Crystal record: Ag4In4Se7S (R3m)

This crystal was built from AgBiSe2 (R-3m) by replacing 12.5% of the Se by S in an ordered pattern, then replacing Bi by In.

PBEsol: plane-wave DFT, gave the structure
SevenNet-l3i5: machine-learned potential, relaxed for itself

Computing times, on virtual CPUs of a shared Intel Xeon (Granite Rapids) server
Method | k-points | One run
PBEsol | 4×4×4 | 3.7 min on 1 CPU
SevenNet-l3i5 | n/a | under 1 s on 1 CPU
One run is the wall time to compute the 16-atom cell from scratch, at fixed geometry with those k-points, plus any analysis of its bands, orbitals and charges, which differs between methods.

The formation energy's elemental references include the S8 molecule.

{"space_group": "R3m (No. 160, hexagonal axes)", "abc_angstrom": [7.852, 7.852, 19.197], "angles": [90, 90, 120], "sites": [["S", "3a", 0, 0, 0.7571], ["Se", "9b", 0.1672, 0.3344, 0.081], ["Se", "9b", 0.002, 0.501, 0.2509], ["Se", "3a", 0, 0, 0.2477], ["Ag", "3a", 0, 0, 0.9992], ["Ag", "9b", 0.5043, 0.0087, 0.0012], ["In", "9b", 0.3355, 0.1677, 0.1658], ["In", "3a", 0, 0, 0.499]]}

Formation energy (eV/atom): PBEsol gives −0.330, SevenNet-l3i5 gives −0.333
Volume per atom (Å³): PBEsol gives 21.35, SevenNet-l3i5 gives 22.84
Bulk modulus (GPa): SevenNet-l3i5 gives 58

It has no band gap in PBEsol.

At 0 K, SevenNet-l3i5 finds no imaginary vibration at the zone centre.